Tetragonal BaSnO2Se from first principles

This crystal was modelled from BaSnO2S (P4/mmm; itself made from BaSnO3 by substitution) by replacing S by Se.

How was it computed?
PBE: plane-wave DFT (our DFT code), gave the structure
MACE-MPA-0: machine-learned potential, relaxed for itself
r2SCAN+D3(BJ): meta-GGA DFT (our DFT code), relaxed for itself
PBE+D3(BJ): plane-wave DFT (VASP), relaxed for itself

Computing times, on virtual CPUs of a shared Intel Xeon (Granite Rapids) server
Method | k-points | One run
PBE (our DFT code) | 9×9×8 | 12 s on 1 CPU
PBE+D3(BJ) (VASP) | 9×9×8 | not given
r2SCAN+D3(BJ) (our DFT code) | 9×9×8 | 31 s on 1 CPU
MACE-MPA-0 | n/a | 1.2 s on 1 CPU
One run is the wall time to compute the 5-atom cell from scratch, at fixed geometry with those k-points, plus any analysis of its bands, orbitals and charges, which differs between methods.

A machine-learned potential finds that this structure, once disturbed, distorts and gains at least 282 meV per atom. The density of states is a broadened average over interpolated bands, and can be 20% or more from the value at the Fermi level itself.

Where are the atoms?
The crystal is tetragonal (P4/mmm). Its primitive cell in POSCAR format:
BaSnO2Se
1.0
4.3432 0 0
0 4.3432 0
0 0 5.3007
O Se Sn Ba
2 1 1 1
Direct
0.5 0 0
0 0.5 0
0 0 0.5
0 0 0
0.5 0.5 0.5

What does the calculation predict?
Property | PBE | MACE-MPA-0 | r2SCAN+D3(BJ) | PBE+D3(BJ)
Formation energy (eV/atom) | −1.440 | −1.547 | −1.695 | −1.535
Volume per atom (Å³) | 20.00 | 20.57 | 19.01 | 19.58
Bulk modulus (GPa) | 76 | 75 | n/a | n/a
Density of states at E_F (states/eV per atom) | 0.22 | n/a | 0.12 | 0.20
Shear modulus (GPa) | 46 | 43 | n/a | n/a
Debye temperature from elasticity (K) | 335 | 324 | n/a | n/a
Highest phonon at Γ (cm⁻¹) | 359 | 321 | n/a | n/a

It has no band gap in PBE, and the states at the Fermi level are mainly O p.

What is known of its stability?
At 0 K, PBE finds it unstable, with imaginary vibration at the zone centre (down to 121i cm⁻¹).